Relaxed structures: HgZrS3

In HgZrS3, a fraction x of the Hg atoms was replaced by Cd. Every composition used one cell of 10 atoms with 2 of these sites, and the atoms and the lattice relaxed.

CdZrS3 (R-3c), unstable to distortion according to a learned potential, relaxed in PBEsol (VASP) (doubtful):
{"group": "R-3c", "cell": {"a": 6.619, "c": 17.366}, "sites": [["Cd", "6a", 0, 0, 0.25], ["S", "18e", 0, 0.3741, 0.25], ["Zr", "6b", 0, 0, 0]]}
